Relaxed structures: CaHgGeSb2

Biaxial strain was applied to CaHgGeSb2 in the (0001) plane. Positive strain is tensile. Indices refer to the conventional cell of the ordered crystal (P-6m2). The atoms and the rest of the lattice relaxed, so that the only stress is the imposed one.

CaHgGeSb2 (P-6m2), relaxed in PBEsol (VASP):
{"group": "P-6m2", "cell": {"a": 4.519, "c": 16.845}, "sites": [["Ca", "2g", 0, 0, 0.2586], ["Ge", "2i", "2/3", "1/3", 0.0769], ["Hg", "2h", "1/3", "2/3", 0.4163], ["Sb", "2h", "1/3", "2/3", 0.1363], ["Sb", "2i", "2/3", "1/3", 0.361]]}

CaHgGeSb2 (P-6m2), -0.8% biaxial strain in the (0001) plane, relaxed in r2SCAN (VASP):
{"group": "P-6m2", "cell": {"a": 4.511, "c": 17.365}, "sites": [["Ca", "2g", 0, 0, 0.2599], ["Ge", "2i", "2/3", "1/3", 0.0744], ["Hg", "2h", "1/3", "2/3", 0.4183], ["Sb", "2h", "1/3", "2/3", 0.1333], ["Sb", "2i", "2/3", "1/3", 0.3613]]}

CaHgGeSb2 (P-6m2), -0.8% biaxial strain in the (0001) plane, relaxed in PBEsol (VASP):
{"group": "P-6m2", "cell": {"a": 4.485, "c": 17.045}, "sites": [["Ca", "2g", 0, 0, 0.2585], ["Ge", "2i", "2/3", "1/3", 0.076], ["Hg", "2h", "1/3", "2/3", 0.4178], ["Sb", "2h", "1/3", "2/3", 0.1363], ["Sb", "2i", "2/3", "1/3", 0.3607]]}

CaHgGeSb2 (P-6m2), -1.6% biaxial strain in the (0001) plane, relaxed in r2SCAN (VASP):
{"group": "P-6m2", "cell": {"a": 4.475, "c": 18.0}, "sites": [["Ca", "2g", 0, 0, 0.2621], ["Ge", "2i", "2/3", "1/3", 0.0776], ["Hg", "2h", "1/3", "2/3", 0.421], ["Sb", "2h", "1/3", "2/3", 0.1453], ["Sb", "2i", "2/3", "1/3", 0.3651]]}

CaHgGeSb2 (P-6m2), -1.6% biaxial strain in the (0001) plane, relaxed in PBEsol (VASP):
{"group": "P-6m2", "cell": {"a": 4.449, "c": 17.657}, "sites": [["Ca", "2g", 0, 0, 0.2605], ["Ge", "2i", "2/3", "1/3", 0.0775], ["Hg", "2h", "1/3", "2/3", 0.4205], ["Sb", "2h", "1/3", "2/3", 0.1455], ["Sb", "2i", "2/3", "1/3", 0.3639]]}

CaHgGeSb2 (P-6m2), -2.4% biaxial strain in the (0001) plane, relaxed in r2SCAN (VASP):
{"group": "P-6m2", "cell": {"a": 4.439, "c": 18.208}, "sites": [["Ca", "2g", 0, 0, 0.2615], ["Ge", "2i", "2/3", "1/3", 0.077], ["Hg", "2h", "1/3", "2/3", 0.4226], ["Sb", "2h", "1/3", "2/3", 0.1447], ["Sb", "2i", "2/3", "1/3", 0.3643]]}

CaHgGeSb2 (P-6m2), -2.4% biaxial strain in the (0001) plane, relaxed in PBEsol (VASP):
{"group": "P-6m2", "cell": {"a": 4.413, "c": 17.866}, "sites": [["Ca", "2g", 0, 0, 0.2603], ["Ge", "2i", "2/3", "1/3", 0.0769], ["Hg", "2h", "1/3", "2/3", 0.4219], ["Sb", "2h", "1/3", "2/3", 0.1451], ["Sb", "2i", "2/3", "1/3", 0.3633]]}

CaHgGeSb2 (P-6m2), -2.4% biaxial strain in the (0001) plane, other dimensions held, relaxed in r2SCAN (VASP):
{"group": "P-6m2", "cell": {"a": 4.439, "c": 17.16}, "sites": [["Ca", "2g", 0, 0, 0.2582], ["Ge", "2i", "2/3", "1/3", 0.074], ["Hg", "2h", "1/3", "2/3", 0.4191], ["Sb", "2h", "1/3", "2/3", 0.1329], ["Sb", "2i", "2/3", "1/3", 0.3597]]}

CaHgGeSb2 (P-6m2), -2.4% biaxial strain in the (0001) plane, other dimensions held, relaxed in PBEsol (VASP):
{"group": "P-6m2", "cell": {"a": 4.413, "c": 16.819}, "sites": [["Ca", "2g", 0, 0, 0.2573], ["Ge", "2i", "2/3", "1/3", 0.0756], ["Hg", "2h", "1/3", "2/3", 0.4184], ["Sb", "2h", "1/3", "2/3", 0.1359], ["Sb", "2i", "2/3", "1/3", 0.3587]]}
